Relaxed structures: Sr2Fe3O3S2

In Sr2Fe3O3S2, every Fe atom was replaced by Cr or Co. Each began in the structure of Sr2Fe3O3S2, and the atoms and the lattice relaxed within its symmetry.

Sr2Co3O3S2 (Pbam), held on the lattice of Sr2Fe3O3S2, spin-polarized, relaxed in PBEsol (VASP):
{"group": "Pbam", "cell": {"a": 7.18, "b": 10.045, "c": 3.922}, "sites": [["Co", "2a", 0, 0, 0], ["Co", "4h", 0.2355, 0.065, 0.5], ["O", "2d", 0, 0.5, 0.5], ["O", "4g", 0.2484, 0.09, 0], ["S", "4h", 0.0796, 0.8517, 0.5], ["Sr", "4g", 0.0904, 0.3426, 0]]}
